Relaxed structures: Pd2B

Biaxial strain was applied to Pd2B in the (100) plane. Positive strain is tensile. The atoms and the rest of the lattice relaxed, so that the only stress is the imposed one.

Pd2B (Pnnm), relaxed in r2SCAN-L (VASP):
{"group": "Pnnm", "cell": {"a": 4.738, "b": 5.174, "c": 3.167}, "sites": [["B", "2a", 0, 0, 0], ["Pd", "4g", 0.2451, 0.8434, 0.5]]}

Pd2B (Pnnm), relaxed in optB88-vdW (CP2K):
{"group": "Pnnm", "cell": {"a": 4.719, "b": 5.216, "c": 3.163}, "sites": [["B", "2a", 0, 0, 0], ["Pd", "4g", 0.2486, 0.8445, 0.5]]}

Pd2B (Pnnm), -1.2% biaxial strain in the (100) plane, relaxed in r2SCAN (our DFT code):
{"group": "Pnnm", "cell": {"a": 4.793, "b": 5.074, "c": 3.109}, "sites": [["B", "2a", 0, 0, 0], ["Pd", "4g", 0.2458, 0.8455, 0.5]]}

Pd2B (Pnnm), -1.2% biaxial strain in the (100) plane, relaxed in PBEsol (our DFT code):
{"group": "Pnnm", "cell": {"a": 4.782, "b": 5.021, "c": 3.078}, "sites": [["B", "2a", 0, 0, 0], ["Pd", "4g", 0.2486, 0.8467, 0.5]]}

Pd2B (Pnnm), -1.2% biaxial strain in the (100) plane, relaxed in r2SCAN-L (VASP):
{"group": "Pnnm", "cell": {"a": 4.821, "b": 5.112, "c": 3.129}, "sites": [["B", "2a", 0, 0, 0], ["Pd", "4g", 0.2458, 0.8451, 0.5]]}

Pd2B (Pnnm), -1.2% biaxial strain in the (100) plane, relaxed in HSE06 (our DFT code):
{"group": "Pnnm", "cell": {"a": 4.803, "b": 5.072, "c": 3.07}, "sites": [["B", "2a", 0, 0, 0], ["Pd", "4g", 0.2453, 0.8444, 0.5]]}

Pd2B (Pnnm), -2.4% biaxial strain in the (100) plane, relaxed in r2SCAN (our DFT code):
{"group": "Pnnm", "cell": {"a": 4.876, "b": 5.012, "c": 3.071}, "sites": [["B", "2a", 0, 0, 0], ["Pd", "4g", 0.2471, 0.8478, 0.5]]}

Pd2B (Pnnm), -2.4% biaxial strain in the (100) plane, relaxed in PBEsol (our DFT code):
{"group": "Pnnm", "cell": {"a": 4.868, "b": 4.96, "c": 3.041}, "sites": [["B", "2a", 0, 0, 0], ["Pd", "4g", 0.2498, 0.3492, 0]]}

Pd2B (Pnnm), -2.4% biaxial strain in the (100) plane, relaxed in r2SCAN-L (VASP):
{"group": "Pnnm", "cell": {"a": 4.904, "b": 5.05, "c": 3.091}, "sites": [["B", "2a", 0, 0, 0], ["Pd", "4g", 0.2472, 0.8474, 0.5]]}

Pd2B (Pnnm), -2.4% biaxial strain in the (100) plane, relaxed in HSE06 (our DFT code):
{"group": "Pnnm", "cell": {"a": 4.879, "b": 5.011, "c": 3.033}, "sites": [["B", "2a", 0, 0, 0], ["Pd", "4g", 0.2467, 0.8466, 0.5]]}

Pd2B (Pnnm), -3.6% biaxial strain in the (100) plane, relaxed in r2SCAN (our DFT code):
{"group": "Pnnm", "cell": {"a": 4.95, "b": 4.958, "c": 3.033}, "sites": [["B", "2a", 0, 0, 0], ["Pd", "4g", 0.1493, 0.751, 0.5]]}

Pd2B (Pnnm), -3.6% biaxial strain in the (100) plane, relaxed in PBEsol (our DFT code):
{"group": "Pnnm", "cell": {"a": 4.899, "b": 4.951, "c": 3.004}, "sites": [["B", "2a", 0, 0, 0], ["Pd", "4g", 0.1476, 0.7475, 0.5]]}

Pd2B (Pnnm), -3.6% biaxial strain in the (100) plane, relaxed in r2SCAN-L (VASP):
{"group": "Pnnm", "cell": {"a": 4.987, "b": 4.988, "c": 3.053}, "sites": [["B", "2a", 0, 0, 0], ["Pd", "4g", 0.1497, 0.7508, 0.5]]}

Pd2B (Pnnm), -3.6% biaxial strain in the (100) plane, relaxed in HSE06 (our DFT code):
{"group": "Pnnm", "cell": {"a": 4.949, "b": 4.954, "c": 2.995}, "sites": [["B", "2a", 0, 0, 0], ["Pd", "4g", 0.1506, 0.7512, 0.5]]}

Pd2B (Pnnm), -3.6% biaxial strain in the (100) plane, relaxed in optB88-vdW (CP2K):
{"group": "Pnnm", "cell": {"a": 4.975, "b": 5.027, "c": 3.049}, "sites": [["B", "2a", 0, 0, 0], ["Pd", "4g", 0.2471, 0.3514, 0]]}

Pd2B (Pnnm), -3.6% biaxial strain in the (100) plane, other dimensions held, relaxed in r2SCAN (our DFT code):
{"group": "Pnnm", "cell": {"a": 4.712, "b": 4.95, "c": 3.033}, "sites": [["B", "2a", 0, 0, 0], ["Pd", "4g", 0.2474, 0.3485, 0]]}

Pd2B (Pnnm), -3.6% biaxial strain in the (100) plane, other dimensions held, relaxed in PBEsol (our DFT code):
{"group": "Pnnm", "cell": {"a": 4.702, "b": 4.899, "c": 3.004}, "sites": [["B", "2a", 0, 0, 0], ["Pd", "4g", 0.2455, 0.3492, 0]]}

Pd2B (Pnnm), -3.6% biaxial strain in the (100) plane, other dimensions held, relaxed in r2SCAN-L (VASP):
{"group": "Pnnm", "cell": {"a": 4.738, "b": 4.987, "c": 3.053}, "sites": [["B", "2a", 0, 0, 0], ["Pd", "4g", 0.2472, 0.3482, 0]]}

Pd2B (Pnnm), -3.6% biaxial strain in the (100) plane, other dimensions held, relaxed in HSE06 (our DFT code):
{"group": "Pnnm", "cell": {"a": 4.721, "b": 4.949, "c": 2.995}, "sites": [["B", "2a", 0, 0, 0], ["Pd", "4g", 0.2473, 0.3475, 0]]}
